Relaxed structures: NbSiAs

In NbSiAs, every Nb atom was replaced by Mo or W. Each began in the structure of NbSiAs, and the atoms and the lattice relaxed within its symmetry.

NbSiAs (P4/nmm), relaxed in PBE (VASP):
{"group": "P4/nmm", "origin": 2, "cell": {"a": 3.515, "c": 7.974}, "sites": [["As", "2c", 0.25, 0.25, 0.3882], ["Nb", "2c", 0.25, 0.25, 0.7466], ["Si", "2a", 0.25, 0.75, 0]]}

NbSiAs (P4/nmm), relaxed in r2SCAN+SOC (our DFT code):
{"group": "P4/nmm", "origin": 2, "cell": {"a": 3.503, "c": 7.921}, "sites": [["As", "2c", 0.25, 0.25, 0.3866], ["Nb", "2c", 0.25, 0.25, 0.7458], ["Si", "2a", 0.25, 0.75, 0]]}

MoSiAs (P4/nmm), relaxed in r2SCAN (our DFT code):
{"group": "P4/nmm", "origin": 2, "cell": {"a": 3.461, "c": 7.695}, "sites": [["As", "2c", 0.25, 0.25, 0.3861], ["Mo", "2c", 0.25, 0.25, 0.7551], ["Si", "2a", 0.25, 0.75, 0]]}

MoSiAs (P4/nmm), relaxed in r2SCAN+SOC (our DFT code):
{"group": "P4/nmm", "origin": 2, "cell": {"a": 3.461, "c": 7.693}, "sites": [["As", "2c", 0.25, 0.25, 0.3861], ["Mo", "2c", 0.25, 0.25, 0.755], ["Si", "2a", 0.25, 0.75, 0]]}

WSiAs (P4/nmm), unstable to distortion according to a learned potential, relaxed in r2SCAN (our DFT code):
{"group": "P4/nmm", "origin": 2, "cell": {"a": 3.472, "c": 7.675}, "sites": [["As", "2c", 0.25, 0.25, 0.3854], ["Si", "2a", 0.25, 0.75, 0], ["W", "2c", 0.25, 0.25, 0.7555]]}

WSiAs (P4/nmm), unstable to distortion according to a learned potential, relaxed in r2SCAN+SOC (our DFT code):
{"group": "P4/nmm", "origin": 2, "cell": {"a": 3.474, "c": 7.665}, "sites": [["As", "2c", 0.25, 0.25, 0.3855], ["Si", "2a", 0.25, 0.75, 0], ["W", "2c", 0.25, 0.25, 0.7552]]}

WSiAs (P4/nmm), held on the lattice of NbSiAs, relaxed in r2SCAN (our DFT code):
{"group": "P4/nmm", "origin": 2, "cell": {"a": 3.503, "c": 7.921}, "sites": [["As", "2c", 0.25, 0.25, 0.3796], ["Si", "2a", 0.25, 0.75, 0], ["W", "2c", 0.25, 0.25, 0.7612]]}

WSiAs (P4/nmm), held on the lattice of NbSiAs, relaxed in r2SCAN+SOC (our DFT code):
{"group": "P4/nmm", "origin": 2, "cell": {"a": 3.503, "c": 7.921}, "sites": [["As", "2c", 0.25, 0.25, 0.3798], ["Si", "2a", 0.25, 0.75, 0], ["W", "2c", 0.25, 0.25, 0.761]]}
